Relaxed structures: MgGa2GeN4

Biaxial strain was applied to MgGa2GeN4 in the (001) plane. Positive strain is tensile. The atoms and the rest of the lattice relaxed, so that the only stress is the imposed one.

MgGa2GeN4 (I-4), -0.75% biaxial strain in the (001) plane, relaxed in PBEsol:
{"group": "I-4", "cell": {"a": 4.47, "c": 9.172}, "sites": [["Ga", "2a", 0, 0, 0], ["Ga", "2d", 0, 0.5, 0.75], ["Ge", "2c", 0, 0.5, 0.25], ["Mg", "2b", 0, 0, 0.5], ["N", "8g", 0.2322, 0.7517, 0.1317]]}

MgGa2GeN4 (I-4), +0.75% biaxial strain in the (001) plane, relaxed in PBEsol:
{"group": "I-4", "cell": {"a": 4.538, "c": 9.023}, "sites": [["Ga", "2a", 0, 0, 0], ["Ga", "2d", 0, 0.5, 0.75], ["Ge", "2c", 0, 0.5, 0.25], ["Mg", "2b", 0, 0, 0.5], ["N", "8g", 0.2316, 0.7518, 0.1317]]}

MgGa2GeN4 (I-4), +1.5% biaxial strain in the (001) plane, relaxed in PBEsol:
{"group": "I-4", "cell": {"a": 4.572, "c": 8.946}, "sites": [["Ga", "2a", 0, 0, 0], ["Ga", "2d", 0, 0.5, 0.75], ["Ge", "2c", 0, 0.5, 0.25], ["Mg", "2b", 0, 0, 0.5], ["N", "8g", 0.2313, 0.7519, 0.1316]]}

MgGa2GeN4 (I-4), +1.5% biaxial strain in the (001) plane, other dimensions held, relaxed in PBEsol:
{"group": "I-4", "cell": {"a": 4.572, "c": 9.098}, "sites": [["Ga", "2a", 0, 0, 0], ["Ga", "2d", 0, 0.5, 0.75], ["Ge", "2c", 0, 0.5, 0.25], ["Mg", "2b", 0, 0, 0.5], ["N", "8g", 0.231, 0.752, 0.1318]]}
